Relaxed structures: TaW4N5

In TaW4N5, one N atom in 20 (site 1 of 3) was replaced by O or Se. All runs used one cell of 40 atoms, in which the atoms and the lattice relaxed.

TaW4N5 (P-6m2), relaxed in r2SCAN+SOC:
{"group": "P-6m2", "cell": {"a": 2.874, "c": 14.395}, "sites": [["N", "1f", "2/3", "1/3", 0.5], ["N", "2i", "2/3", "1/3", 0.101], ["N", "2i", "2/3", "1/3", 0.2985], ["Ta", "1a", 0, 0, 0], ["W", "2g", 0, 0, 0.2008], ["W", "2g", 0, 0, 0.4004]]}

TaW4N5 (P-6m2), relaxed in HSE06:
{"group": "P-6m2", "cell": {"a": 2.863, "c": 14.315}, "sites": [["N", "1f", "2/3", "1/3", 0.5], ["N", "2i", "2/3", "1/3", 0.1013], ["N", "2i", "2/3", "1/3", 0.2982], ["Ta", "1a", 0, 0, 0], ["W", "2g", 0, 0, 0.201], ["W", "2g", 0, 0, 0.4007]]}

O substituting for N (site 1 of 3) in TaW4N5 (P-6m2), 1 in 20, relaxed in r2SCAN:
{"group": "P3m1", "cell": {"a": 5.75, "c": 14.53}, "sites": [["N", "1a", 0, 0, 0.1013], ["N", "1a", 0, 0, 0.2915], ["N", "1a", 0, 0, 0.5072], ["N", "1a", 0, 0, 0.8997], ["N", "3d", 0.0037, 0.5019, 0.2957], ["N", "3d", 0.5002, 0.0004, 0.1013], ["N", "3d", 0.5003, 0.0005, 0.9017], ["N", "3d", 0.5005, 0.001, 0.7056], ["N", "3d", 0.5028, 0.0056, 0.4927], ["O", "1a", 0, 0, 0.7147], ["Ta", "1c", "2/3", "1/3", 0.0013], ["Ta", "3d", 0.1668, 0.3336, 0.0009], ["W", "1c", "2/3", "1/3", 0.2012], ["W", "1c", "2/3", "1/3", 0.3952], ["W", "1c", "2/3", "1/3", 0.5935], ["W", "1c", "2/3", "1/3", 0.8005], ["W", "3d", 0.1552, 0.3104, 0.4007], ["W", "3d", 0.1667, 0.3334, 0.1992], ["W", "3d", 0.1743, 0.3485, 0.8024], ["W", "3d", 0.1837, 0.3674, 0.5977]]}

O substituting for N (site 1 of 3) in TaW4N5 (P-6m2), 1 in 20, relaxed in PBEsol:
{"group": "P3m1", "cell": {"a": 5.729, "c": 14.419}, "sites": [["N", "1a", 0, 0, 0.102], ["N", "1a", 0, 0, 0.2975], ["N", "1a", 0, 0, 0.5041], ["N", "1a", 0, 0, 0.9005], ["N", "3d", 0.0001, 0.5, 0.7016], ["N", "3d", 0.0023, 0.5011, 0.2972], ["N", "3d", 0.5, 0.0001, 0.1018], ["N", "3d", 0.5002, 0.0003, 0.9007], ["N", "3d", 0.5018, 0.0036, 0.4938], ["O", "1a", 0, 0, 0.7201], ["Ta", "1c", "2/3", "1/3", 0.0017], ["Ta", "3d", 0.1666, 0.3332, 0.0009], ["W", "1c", "2/3", "1/3", 0.2016], ["W", "1c", "2/3", "1/3", 0.3979], ["W", "1c", "2/3", "1/3", 0.5986], ["W", "1c", "2/3", "1/3", 0.8007], ["W", "3d", 0.1639, 0.3278, 0.399], ["W", "3d", 0.1664, 0.3328, 0.2004], ["W", "3d", 0.1738, 0.3476, 0.8017], ["W", "3d", 0.1768, 0.3535, 0.5946]]}

O substituting for N (site 1 of 3) in TaW4N5 (P-6m2), 1 in 20, relaxed in HSE06:
{"group": "P3m1", "cell": {"a": 5.731, "c": 14.456}, "sites": [["N", "1a", 0, 0, 0.1014], ["N", "1a", 0, 0, 0.2905], ["N", "1a", 0, 0, 0.5068], ["N", "1a", 0, 0, 0.8996], ["N", "3d", 0.0043, 0.5021, 0.2953], ["N", "3d", 0.5002, 0.0004, 0.1014], ["N", "3d", 0.5003, 0.0007, 0.9016], ["N", "3d", 0.5009, 0.0018, 0.7067], ["N", "3d", 0.5034, 0.0069, 0.4922], ["O", "1a", 0, 0, 0.7151], ["Ta", "1c", "2/3", "1/3", 0.0012], ["Ta", "3d", 0.1669, 0.3337, 0.0009], ["W", "1c", "2/3", "1/3", 0.2011], ["W", "1c", "2/3", "1/3", 0.3946], ["W", "1c", "2/3", "1/3", 0.5929], ["W", "1c", "2/3", "1/3", 0.8005], ["W", "3d", 0.154, 0.308, 0.4012], ["W", "3d", 0.1666, 0.3332, 0.1992], ["W", "3d", 0.1743, 0.3486, 0.8025], ["W", "3d", 0.1856, 0.3711, 0.5978]]}

Se substituting for N (site 1 of 3) in TaW4N5 (P-6m2), 1 in 20, relaxed in r2SCAN:
{"group": "P3m1", "cell": {"a": 5.732, "c": 15.557}, "sites": [["N", "1a", 0, 0, 0.1001], ["N", "1a", 0, 0, 0.2933], ["N", "1a", 0, 0, 0.4717], ["N", "1a", 0, 0, 0.9115], ["N", "3d", 0.0026, 0.5013, 0.2873], ["N", "3d", 0.0032, 0.5016, 0.106], ["N", "3d", 0.0067, 0.5033, 0.4636], ["N", "3d", 0.5008, 0.0017, 0.9184], ["N", "3d", 0.5069, 0.0139, 0.7452], ["Se", "1a", 0, 0, 0.6949], ["Ta", "1c", "2/3", "1/3", 0.0129], ["Ta", "3d", 0.1667, 0.3333, 0.0089], ["W", "1c", "2/3", "1/3", 0.198], ["W", "1c", "2/3", "1/3", 0.3839], ["W", "1c", "2/3", "1/3", 0.6451], ["W", "1c", "2/3", "1/3", 0.8295], ["W", "3d", 0.1599, 0.3198, 0.1949], ["W", "3d", 0.1642, 0.3284, 0.5608], ["W", "3d", 0.1685, 0.3371, 0.3795], ["W", "3d", 0.1685, 0.3371, 0.8219]]}

Se substituting for N (site 1 of 3) in TaW4N5 (P-6m2), 1 in 20, relaxed in PBEsol:
{"group": "P3m1", "cell": {"a": 5.71, "c": 15.44}, "sites": [["N", "1a", 0, 0, 0.1036], ["N", "1a", 0, 0, 0.2902], ["N", "1a", 0, 0, 0.4726], ["N", "1a", 0, 0, 0.9113], ["N", "3d", 0.0007, 0.5004, 0.2878], ["N", "3d", 0.0027, 0.5013, 0.1053], ["N", "3d", 0.0065, 0.5032, 0.4656], ["N", "3d", 0.5007, 0.0014, 0.9179], ["N", "3d", 0.5066, 0.0133, 0.7433], ["Se", "1a", 0, 0, 0.6931], ["Ta", "1c", "2/3", "1/3", 0.0126], ["Ta", "3d", 0.1667, 0.3335, 0.0089], ["W", "1c", "2/3", "1/3", 0.1988], ["W", "1c", "2/3", "1/3", 0.3856], ["W", "1c", "2/3", "1/3", 0.6449], ["W", "1c", "2/3", "1/3", 0.8285], ["W", "3d", 0.1652, 0.3303, 0.1953], ["W", "3d", 0.1657, 0.3314, 0.561], ["W", "3d", 0.1685, 0.3371, 0.3797], ["W", "3d", 0.1686, 0.3372, 0.8214]]}

Se substituting for N (site 1 of 3) in TaW4N5 (P-6m2), 1 in 20, relaxed in r2SCAN+SOC:
{"group": "P3m1", "cell": {"a": 5.73, "c": 15.56}, "sites": [["N", "1a", 0, 0, 0.1006], ["N", "1a", 0, 0, 0.2926], ["N", "1a", 0, 0, 0.4714], ["N", "1a", 0, 0, 0.9118], ["N", "3d", 0.0021, 0.501, 0.2872], ["N", "3d", 0.0029, 0.5015, 0.1057], ["N", "3d", 0.0067, 0.5034, 0.4636], ["N", "3d", 0.5008, 0.0016, 0.9184], ["N", "3d", 0.507, 0.014, 0.7454], ["Se", "1a", 0, 0, 0.6949], ["Ta", "1c", "2/3", "1/3", 0.0128], ["Ta", "3d", 0.1666, 0.3331, 0.009], ["W", "1c", "2/3", "1/3", 0.1977], ["W", "1c", "2/3", "1/3", 0.3838], ["W", "1c", "2/3", "1/3", 0.6452], ["W", "1c", "2/3", "1/3", 0.8296], ["W", "3d", 0.1609, 0.3218, 0.195], ["W", "3d", 0.1644, 0.3288, 0.5608], ["W", "3d", 0.1686, 0.3372, 0.3794], ["W", "3d", 0.1687, 0.3374, 0.8221]]}

Se substituting for N (site 1 of 3) in TaW4N5 (P-6m2), 1 in 20, relaxed in HSE06:
{"group": "P3m1", "cell": {"a": 5.708, "c": 15.491}, "sites": [["N", "1a", 0, 0, 0.0987], ["N", "1a", 0, 0, 0.2946], ["N", "1a", 0, 0, 0.4715], ["N", "1a", 0, 0, 0.9114], ["N", "3d", 0.0034, 0.5017, 0.2876], ["N", "3d", 0.004, 0.502, 0.1063], ["N", "3d", 0.0061, 0.503, 0.4631], ["N", "3d", 0.5008, 0.0016, 0.918], ["N", "3d", 0.5073, 0.0146, 0.7454], ["Se", "1a", 0, 0, 0.6974], ["Ta", "1c", "2/3", "1/3", 0.0128], ["Ta", "3d", 0.1666, 0.3331, 0.0089], ["W", "1c", "2/3", "1/3", 0.1974], ["W", "1c", "2/3", "1/3", 0.3831], ["W", "1c", "2/3", "1/3", 0.6449], ["W", "1c", "2/3", "1/3", 0.8298], ["W", "3d", 0.1574, 0.3148, 0.1947], ["W", "3d", 0.1627, 0.3254, 0.5605], ["W", "3d", 0.1688, 0.3376, 0.8221], ["W", "3d", 0.1689, 0.3379, 0.3795]]}
